Relaxed structures: SnGeO4

The Ge and Sn atoms of SnGeO4 were arranged in different patterns on the sites that they share. All patterns used one cell of 24 atoms with 8 of these sites, and the atoms and the lattice relaxed.

SnGeO4 (Immm), relaxed in PBE:
{"group": "Immm", "cell": {"a": 6.607, "b": 6.616, "c": 12.276}, "sites": [["Ge", "4i", 0, 0, 0.2486], ["Ge", "4j", 0, 0.5, 0.1242], ["O", "4g", 0, 0.3201, 0], ["O", "4h", 0, 0.3075, 0.5], ["O", "8l", 0, 0.3012, 0.2385], ["O", "8m", 0.189, 0, 0.1321], ["O", "8m", 0.1951, 0, 0.3661], ["Sn", "2a", 0, 0, 0], ["Sn", "2c", 0, 0, 0.5], ["Sn", "4j", 0, 0.5, 0.3676]]}

SnGeO4 (Imm2), relaxed in PBE:
{"group": "Imm2", "cell": {"a": 6.584, "b": 6.628, "c": 12.281}, "sites": [["Ge", "2a", 0, 0, 0.7521], ["Ge", "2b", 0, 0.5, 0.1273], ["Ge", "2b", 0, 0.5, 0.3685], ["Ge", "2b", 0, 0.5, 0.8787], ["O", "4c", 0.1947, 0, 0.6343], ["O", "4c", 0.1948, 0, 0.1233], ["O", "4c", 0.1985, 0, 0.866], ["O", "4c", 0.2081, 0, 0.3765], ["O", "4d", 0, 0.3028, 0.7594], ["O", "4d", 0, 0.3132, 0.4878], ["O", "4d", 0, 0.3165, 0.2481], ["O", "4d", 0, 0.3189, 0.0039], ["Sn", "2a", 0, 0, 0.2519], ["Sn", "2a", 0, 0, 0.5026], ["Sn", "2a", 0, 0, 0.9943], ["Sn", "2b", 0, 0.5, 0.6261]]}
